Relaxed structures: RuCoNiGe6

The Co and Ni atoms of RuCoNiGe6 were arranged in different patterns on the sites that they share. All patterns used one cell of 18 atoms with 4 of these sites, and the atoms and the lattice relaxed.

RuCoNiGe6 (C2), relaxed in PBEsol:
{"group": "C2", "cell": {"a": 6.974, "b": 12.136, "c": 4.005, "beta": 125.0}, "sites": [["Co", "2a", 0, 0.6701, 0], ["Ge", "4c", 0.2332, 0.5025, 0.2337], ["Ge", "4c", 0.2423, 0.6688, 0.7419], ["Ge", "4c", 0.2456, 0.3289, 0.7451], ["Ni", "2a", 0, 0.3308, 0], ["Ru", "2a", 0, 0.9988, 0]]}
